Relaxed structures: W4Ge3Si5

Biaxial strain was applied to W4Ge3Si5 in the (010) plane. Positive strain is tensile. Indices refer to the conventional cell of the ordered crystal (Cm). On the tetragonal axes of the simpler crystal in which Si and Ge aren't told apart, (010) is of the type {110}. The atoms and the rest of the lattice relaxed, so that the only stress is the imposed one.

W4Ge3Si5 (Cm), relaxed in r2SCAN (VASP):
{"group": "Cm", "cell": {"a": 7.938, "b": 4.604, "c": 9.217, "beta": 90.01}, "sites": [["Ge", "2a", 0.1675, 0.5, 0.9967], ["Ge", "2a", 0.3325, 0, 0.4997], ["Ge", "2a", 0.3341, 0.5, 0.2538], ["Si", "2a", 0.1615, 0.5, 0.504], ["Si", "2a", 0.1621, 0, 0.2458], ["Si", "2a", 0.164, 0, 0.7536], ["Si", "2a", 0.3378, 0, 0.0001], ["Si", "2a", 0.3379, 0.5, 0.7463], ["W", "2a", 0.0001, 0.5, 0.75], ["W", "2a", 0.0005, 0, 0.5025], ["W", "2a", 0.0029, 0, 0.9978], ["W", "2a", 0.4991, 0, 0.2498]]}

W4Ge3Si5 (Cm), relaxed in PBEsol (GPAW):
{"group": "Cm", "cell": {"a": 7.958, "b": 4.59, "c": 9.185, "beta": 90.01}, "sites": [["Ge", "2a", 0.1663, 0, 0.7464], ["Ge", "2a", 0.1679, 0.5, 0.5004], ["Ge", "2a", 0.3322, 0, 0.0031], ["Si", "2a", 0.1626, 0.5, 0.9998], ["Si", "2a", 0.1627, 0, 0.2536], ["Si", "2a", 0.3354, 0.5, 0.2465], ["Si", "2a", 0.3374, 0.5, 0.754], ["Si", "2a", 0.3381, 0, 0.4963], ["W", "2a", 0.0009, 0.5, 0.7502], ["W", "2a", 0.4972, 0.5, 0.0021], ["W", "2a", 0.4994, 0.5, 0.4977], ["W", "2a", 0.5, 0, 0.25]]}

W4Ge3Si5 (Cm), relaxed in LAK (VASP):
{"group": "Cm", "cell": {"a": 7.956, "b": 4.622, "c": 9.252, "beta": 90.01}, "sites": [["Ge", "2a", 0.1677, 0.5, 0.9964], ["Ge", "2a", 0.3323, 0, 0.4998], ["Ge", "2a", 0.3339, 0.5, 0.254], ["Si", "2a", 0.1611, 0.5, 0.5044], ["Si", "2a", 0.1618, 0, 0.2454], ["Si", "2a", 0.164, 0, 0.7539], ["Si", "2a", 0.3379, 0.5, 0.746], ["Si", "2a", 0.3382, 0, 0], ["W", "2a", 0.0001, 0.5, 0.75], ["W", "2a", 0.0007, 0, 0.5028], ["W", "2a", 0.003, 0, 0.9975], ["W", "2a", 0.4993, 0, 0.2497]]}

W4Ge3Si5 (Cm), relaxed in AM05 (SIESTA):
{"group": "Cm", "cell": {"a": 7.97, "b": 4.584, "c": 9.172, "beta": 90.01}, "sites": [["Ge", "2a", 0.1667, 0, 0.7462], ["Ge", "2a", 0.1685, 0.5, 0.5005], ["Ge", "2a", 0.3316, 0, 0.0032], ["Si", "2a", 0.1627, 0.5, 0.9998], ["Si", "2a", 0.1629, 0, 0.2537], ["Si", "2a", 0.335, 0.5, 0.2463], ["Si", "2a", 0.3373, 0.5, 0.7543], ["Si", "2a", 0.3381, 0, 0.4961], ["W", "2a", 0.001, 0.5, 0.7503], ["W", "2a", 0.4968, 0.5, 0.0022], ["W", "2a", 0.4994, 0.5, 0.4975], ["W", "2a", 0.5, 0, 0.2499]]}

W4Ge3Si5 (Cm), +1.2% biaxial strain in the (010) plane, relaxed in r2SCAN (VASP):
{"group": "Cm", "cell": {"a": 8.033, "b": 4.586, "c": 9.328, "beta": 90.01}, "sites": [["Ge", "2a", 0.1659, 0, 0.7457], ["Ge", "2a", 0.1675, 0.5, 0.5005], ["Ge", "2a", 0.3324, 0, 0.0036], ["Si", "2a", 0.1611, 0.5, 0.9997], ["Si", "2a", 0.1614, 0, 0.2541], ["Si", "2a", 0.3364, 0.5, 0.246], ["Si", "2a", 0.3388, 0.5, 0.7547], ["Si", "2a", 0.3396, 0, 0.4957], ["W", "2a", 0.0008, 0.5, 0.7503], ["W", "2a", 0.4968, 0.5, 0.0023], ["W", "2a", 0.4995, 0.5, 0.4974], ["W", "2a", 0.4998, 0, 0.2499]]}

W4Ge3Si5 (Cm), +1.2% biaxial strain in the (010) plane, relaxed in PBEsol (GPAW):
{"group": "Cm", "cell": {"a": 8.054, "b": 4.571, "c": 9.296, "beta": 90.01}, "sites": [["Ge", "2a", 0.1663, 0, 0.7459], ["Ge", "2a", 0.1679, 0.5, 0.5005], ["Ge", "2a", 0.332, 0, 0.0034], ["Si", "2a", 0.1616, 0.5, 0.9997], ["Si", "2a", 0.1621, 0, 0.254], ["Si", "2a", 0.3358, 0.5, 0.2461], ["Si", "2a", 0.3383, 0.5, 0.7545], ["Si", "2a", 0.3391, 0, 0.496], ["W", "2a", 0.0009, 0.5, 0.7502], ["W", "2a", 0.4969, 0.5, 0.0022], ["W", "2a", 0.4993, 0.5, 0.4975], ["W", "2a", 0.4999, 0, 0.2499]]}

W4Ge3Si5 (Cm), +1.2% biaxial strain in the (010) plane, relaxed in AM05 (SIESTA):
{"group": "Cm", "cell": {"a": 8.066, "b": 4.566, "c": 9.283, "beta": 90.01}, "sites": [["Ge", "2a", 0.1669, 0, 0.7456], ["Ge", "2a", 0.1684, 0.5, 0.5007], ["Ge", "2a", 0.3313, 0, 0.0035], ["Si", "2a", 0.1616, 0.5, 0.9996], ["Si", "2a", 0.1624, 0, 0.2542], ["Si", "2a", 0.3354, 0.5, 0.2459], ["Si", "2a", 0.3382, 0.5, 0.7548], ["Si", "2a", 0.339, 0, 0.4957], ["W", "2a", 0.0011, 0.5, 0.7502], ["W", "2a", 0.4965, 0.5, 0.0023], ["W", "2a", 0.4993, 0.5, 0.4974], ["W", "2a", 0.4999, 0, 0.25]]}

W4Ge3Si5 (Cm), +2.4% biaxial strain in the (010) plane, relaxed in r2SCAN (VASP):
{"group": "Cm", "cell": {"a": 8.128, "b": 4.567, "c": 9.438, "beta": 90.01}, "sites": [["Ge", "2a", 0.1659, 0, 0.7451], ["Ge", "2a", 0.1675, 0.5, 0.5006], ["Ge", "2a", 0.3322, 0, 0.004], ["Si", "2a", 0.1598, 0.5, 0.9995], ["Si", "2a", 0.1606, 0, 0.2547], ["Si", "2a", 0.337, 0.5, 0.2454], ["Si", "2a", 0.3399, 0.5, 0.7554], ["Si", "2a", 0.3408, 0, 0.4953], ["W", "2a", 0.0009, 0.5, 0.7503], ["W", "2a", 0.4965, 0.5, 0.0024], ["W", "2a", 0.4995, 0.5, 0.4973], ["W", "2a", 0.4996, 0, 0.2499]]}

W4Ge3Si5 (Cm), +2.4% biaxial strain in the (010) plane, relaxed in PBEsol (GPAW):
{"group": "Cm", "cell": {"a": 8.149, "b": 4.551, "c": 9.406, "beta": 90.01}, "sites": [["Ge", "2a", 0.1664, 0, 0.7453], ["Ge", "2a", 0.168, 0.5, 0.5007], ["Ge", "2a", 0.3318, 0, 0.0037], ["Si", "2a", 0.1604, 0.5, 0.9994], ["Si", "2a", 0.1614, 0, 0.2546], ["Si", "2a", 0.3361, 0.5, 0.2456], ["Si", "2a", 0.3392, 0.5, 0.7552], ["Si", "2a", 0.3402, 0, 0.4956], ["W", "2a", 0.0009, 0.5, 0.7503], ["W", "2a", 0.4965, 0.5, 0.0024], ["W", "2a", 0.4994, 0.5, 0.4974], ["W", "2a", 0.4997, 0, 0.2499]]}

W4Ge3Si5 (Cm), +2.4% biaxial strain in the (010) plane, relaxed in AM05 (SIESTA):
{"group": "Cm", "cell": {"a": 8.162, "b": 4.548, "c": 9.393, "beta": 90.01}, "sites": [["Ge", "2a", 0.167, 0, 0.7449], ["Ge", "2a", 0.1687, 0.5, 0.501], ["Ge", "2a", 0.331, 0, 0.0038], ["Si", "2a", 0.1604, 0.5, 0.9993], ["Si", "2a", 0.1617, 0, 0.2548], ["Si", "2a", 0.3357, 0.5, 0.2454], ["Si", "2a", 0.3392, 0.5, 0.7555], ["Si", "2a", 0.3402, 0, 0.4953], ["W", "2a", 0.0012, 0.5, 0.7503], ["W", "2a", 0.496, 0.5, 0.0025], ["W", "2a", 0.4993, 0.5, 0.4973], ["W", "2a", 0.4997, 0, 0.2499]]}

W4Ge3Si5 (Cm), +3.6% biaxial strain in the (010) plane, relaxed in r2SCAN (VASP):
{"group": "Cm", "cell": {"a": 8.223, "b": 4.55, "c": 9.549, "beta": 90.01}, "sites": [["Ge", "2a", 0.1661, 0, 0.7443], ["Ge", "2a", 0.1677, 0.5, 0.5009], ["Ge", "2a", 0.3318, 0, 0.0044], ["Si", "2a", 0.1583, 0.5, 0.9992], ["Si", "2a", 0.1598, 0, 0.2554], ["Si", "2a", 0.3374, 0.5, 0.2448], ["Si", "2a", 0.341, 0.5, 0.7563], ["Si", "2a", 0.3421, 0, 0.4948], ["W", "2a", 0.0009, 0.5, 0.7503], ["W", "2a", 0.496, 0.5, 0.0026], ["W", "2a", 0.4994, 0, 0.2499], ["W", "2a", 0.4995, 0.5, 0.4971]]}

W4Ge3Si5 (Cm), +3.6% biaxial strain in the (010) plane, relaxed in PBEsol (GPAW):
{"group": "Cm", "cell": {"a": 8.245, "b": 4.533, "c": 9.516, "beta": 90.01}, "sites": [["Ge", "2a", 0.1666, 0, 0.7445], ["Ge", "2a", 0.1682, 0.5, 0.501], ["Ge", "2a", 0.3314, 0, 0.0041], ["Si", "2a", 0.159, 0.5, 0.9991], ["Si", "2a", 0.1607, 0, 0.2552], ["Si", "2a", 0.3365, 0.5, 0.245], ["Si", "2a", 0.3402, 0.5, 0.756], ["Si", "2a", 0.3415, 0, 0.4951], ["W", "2a", 0.0009, 0.5, 0.7503], ["W", "2a", 0.4961, 0.5, 0.0026], ["W", "2a", 0.4995, 0, 0.2499], ["W", "2a", 0.4995, 0.5, 0.4972]]}

W4Ge3Si5 (Cm), +3.6% biaxial strain in the (010) plane, relaxed in LAK (VASP):
{"group": "Cm", "cell": {"a": 8.243, "b": 4.566, "c": 9.585, "beta": 90.01}, "sites": [["Ge", "2a", 0.1662, 0, 0.7442], ["Ge", "2a", 0.1679, 0.5, 0.5006], ["Ge", "2a", 0.3316, 0, 0.0047], ["Si", "2a", 0.1578, 0.5, 0.9993], ["Si", "2a", 0.1598, 0, 0.2556], ["Si", "2a", 0.3375, 0.5, 0.2447], ["Si", "2a", 0.3414, 0.5, 0.7566], ["Si", "2a", 0.3427, 0, 0.4944], ["W", "2a", 0.0004, 0.5, 0.7504], ["W", "2a", 0.4961, 0.5, 0.0029], ["W", "2a", 0.4992, 0.5, 0.4968], ["W", "2a", 0.4994, 0, 0.2499]]}

W4Ge3Si5 (Cm), +3.6% biaxial strain in the (010) plane, relaxed in AM05 (SIESTA):
{"group": "Cm", "cell": {"a": 8.257, "b": 4.53, "c": 9.503, "beta": 90.01}, "sites": [["Ge", "2a", 0.1674, 0, 0.7444], ["Ge", "2a", 0.1688, 0.5, 0.5011], ["Ge", "2a", 0.3305, 0, 0.0041], ["Si", "2a", 0.159, 0.5, 0.9991], ["Si", "2a", 0.161, 0, 0.2554], ["Si", "2a", 0.336, 0.5, 0.2448], ["Si", "2a", 0.3403, 0.5, 0.7562], ["Si", "2a", 0.3414, 0, 0.4949], ["W", "2a", 0.0011, 0.5, 0.7503], ["W", "2a", 0.4957, 0.5, 0.0027], ["W", "2a", 0.4994, 0.5, 0.497], ["W", "2a", 0.4995, 0, 0.2499]]}

W4Ge3Si5 (Cm), +3.6% biaxial strain in the (010) plane, other dimensions held, relaxed in r2SCAN (VASP):
{"group": "Cm", "cell": {"a": 8.223, "b": 4.604, "c": 9.549, "beta": 90.01}, "sites": [["Ge", "2a", 0.1656, 0, 0.7445], ["Ge", "2a", 0.1673, 0.5, 0.5008], ["Ge", "2a", 0.3323, 0, 0.0044], ["Si", "2a", 0.1583, 0.5, 0.9992], ["Si", "2a", 0.1595, 0, 0.2552], ["Si", "2a", 0.3378, 0.5, 0.2449], ["Si", "2a", 0.3411, 0.5, 0.7561], ["Si", "2a", 0.3422, 0, 0.4949], ["W", "2a", 0.001, 0.5, 0.7503], ["W", "2a", 0.496, 0.5, 0.0026], ["W", "2a", 0.4994, 0.5, 0.4971], ["W", "2a", 0.4995, 0, 0.2499]]}

W4Ge3Si5 (Cm), +3.6% biaxial strain in the (010) plane, other dimensions held, relaxed in PBEsol (GPAW):
{"group": "Cm", "cell": {"a": 8.245, "b": 4.59, "c": 9.516, "beta": 90.01}, "sites": [["Ge", "2a", 0.1662, 0, 0.7447], ["Ge", "2a", 0.1678, 0.5, 0.5009], ["Ge", "2a", 0.3318, 0, 0.004], ["Si", "2a", 0.159, 0.5, 0.9992], ["Si", "2a", 0.1603, 0, 0.255], ["Si", "2a", 0.3368, 0.5, 0.2451], ["Si", "2a", 0.3403, 0.5, 0.7558], ["Si", "2a", 0.3415, 0, 0.4952], ["W", "2a", 0.001, 0.5, 0.7503], ["W", "2a", 0.496, 0.5, 0.0026], ["W", "2a", 0.4994, 0.5, 0.4971], ["W", "2a", 0.4996, 0, 0.2499]]}

W4Ge3Si5 (Cm), +3.6% biaxial strain in the (010) plane, other dimensions held, relaxed in AM05 (SIESTA):
{"group": "Cm", "cell": {"a": 8.257, "b": 4.584, "c": 9.503, "beta": 90.01}, "sites": [["Ge", "2a", 0.1669, 0, 0.7446], ["Ge", "2a", 0.1683, 0.5, 0.5009], ["Ge", "2a", 0.331, 0, 0.0041], ["Si", "2a", 0.159, 0.5, 0.9992], ["Si", "2a", 0.1607, 0, 0.2553], ["Si", "2a", 0.3364, 0.5, 0.245], ["Si", "2a", 0.3404, 0.5, 0.756], ["Si", "2a", 0.3414, 0, 0.495], ["W", "2a", 0.0012, 0.5, 0.7503], ["W", "2a", 0.4958, 0.5, 0.0027], ["W", "2a", 0.4993, 0.5, 0.4969], ["W", "2a", 0.4996, 0, 0.2499]]}
